Relaxed structures: In2GaAl3P3As3

In In2GaAl3P3As3, every P atom was replaced by N or Sb. Each began in the structure of In2GaAl3P3As3, and the atoms and the lattice relaxed within its symmetry.

In2GaAl3N3As3 (Cm), relaxed in PBEsol (VASP):
{"group": "Cm", "cell": {"a": 6.388, "b": 11.083, "c": 6.434, "beta": 109.34}, "sites": [["Al", "2a", 0.1857, 0.5, 0.0522], ["Al", "4b", 0.1823, 0.1592, 0.0512], ["As", "2a", 0.2924, 0, 0.8622], ["As", "4b", 0.2923, 0.3301, 0.8882], ["Ga", "2a", 0.152, 0, 0.4538], ["In", "4b", 0.1547, 0.3324, 0.4618], ["N", "2a", 0.3088, 0.5, 0.361], ["N", "4b", 0.2761, 0.1534, 0.3593]]}

In2GaAl3Sb3As3 (Cm), relaxed in PBEsol (VASP):
{"group": "Cm", "cell": {"a": 7.382, "b": 12.792, "c": 7.425, "beta": 109.3}, "sites": [["Al", "2a", 0.1723, 0.5, 0.0156], ["Al", "4b", 0.173, 0.1645, 0.0166], ["As", "2a", 0.0424, 0, 0.129], ["As", "4b", 0.0372, 0.3324, 0.1077], ["Ga", "2a", 0.1605, 0, 0.4832], ["In", "4b", 0.1601, 0.3324, 0.4824], ["Sb", "2a", 0.0309, 0.5, 0.6349], ["Sb", "4b", 0.0517, 0.1584, 0.637]]}
